Relaxed structures: SiGe

In SiGe, every Ge atom was replaced by C or Sn. Each began in the structure of SiGe, and the atoms and the lattice relaxed within its symmetry.

SiGe (P3m1), relaxed in PBE (ABINIT):
{"group": "P3m1", "cell": {"a": 3.962, "c": 9.71}, "sites": [["Ge", "1a", 0, 0, 0.5042], ["Ge", "1b", "1/3", "2/3", 0.414], ["Ge", "1c", "2/3", "1/3", 0.0817], ["Si", "1a", 0, 0, 0.7541], ["Si", "1b", "1/3", "2/3", 0.165], ["Si", "1c", "2/3", "1/3", 0.8311]]}

SiC (P3m1), unstable to distortion according to a learned potential, relaxed in PBE (ABINIT):
{"group": "P3m1", "cell": {"a": 2.798, "c": 9.45}, "sites": [["C", "1a", 0, 0, 0.4508], ["C", "1b", "1/3", "2/3", 0.4002], ["C", "1c", "2/3", "1/3", 0.1204], ["Si", "1a", 0, 0, 0.661], ["Si", "1b", "1/3", "2/3", 0.1967], ["Si", "1c", "2/3", "1/3", 0.9207]]}

SiSn (P3m1), relaxed in PBE (ABINIT):
{"group": "P3m1", "cell": {"a": 4.26, "c": 10.666}, "sites": [["Si", "1a", 0, 0, 0.7669], ["Si", "1b", "1/3", "2/3", 0.1585], ["Si", "1c", "2/3", "1/3", 0.8263], ["Sn", "1a", 0, 0, 0.5211], ["Sn", "1b", "1/3", "2/3", 0.4029], ["Sn", "1c", "2/3", "1/3", 0.0742]]}
